Crystal record: Ag2SbAsSe4 (Imma)

Ag2SbAsSe4 was derived from Ag2BiAsSe4 (Imma) by replacing Bi by Sb.

r2SCAN: meta-GGA DFT (VASP), gave the structure
HSE06: hybrid DFT (VASP), at the r2SCAN geometry
PBEsol: plane-wave DFT (VASP), relaxed for itself
PET-MAD-S 1.6: machine-learned potential, relaxed for itself

Computing times, on virtual CPUs of a shared Intel Xeon server
Method | k-points | One run
r2SCAN (VASP) | 6×6×6 | 2.3 min on 12 CPUs
PBEsol (VASP) | 6×6×6 | 2 min on 6 CPUs
HSE06 (VASP) | 6×6×6 | 2.7 h on 16 CPUs
PET-MAD-S 1.6 | n/a | under 1 s on 1 CPU
One run is the wall time to compute the 16-atom cell from scratch, at fixed geometry with those k-points, plus any analysis of its bands, orbitals and charges, which differs between methods. HSE06 (VASP) takes its exact exchange from every second k-point along each axis.

A machine-learned potential finds that this structure, once disturbed, distorts and gains at least 13 meV per atom. HSE06 tends to make a metal's bands too wide and its moments too large, so a GGA is often nearer to measurement. The density of states is a broadened average over interpolated bands, and can be 20% or more from the value at the Fermi level itself.

The crystal is orthorhombic, Imma (No. 74), with a = 7.930 Å, b = 8.078 Å, c = 11.295 Å. Its sites are As 4c (1/4, 1/4, 1/4); Se 8h (0, 0.011, 0.2472), 8i (0.245, 1/4, 0.0048); Ag 4a (0, 0, 0), 4d (1/4, 1/4, 3/4); Sb 4b (0, 0, 1/2).

At 0 K, PET-MAD-S 1.6 finds it unstable, with imaginary vibration at the zone centre (down to 74i cm⁻¹).

Method | Formation energy (eV/atom) | Volume per atom (Å³) | Bulk modulus (GPa) | Density of states within 0.4 eV of E_F (states/eV per atom)
r2SCAN | −0.140 | 22.61 | n/a | 0.14
HSE06 | n/a | n/a | n/a | 0.07
PBEsol | −0.129 | 21.72 | n/a | 0.19
PET-MAD-S 1.6 | −0.142 | 22.73 | 63 | n/a

It has no band gap in r2SCAN. It has none in HSE06 either.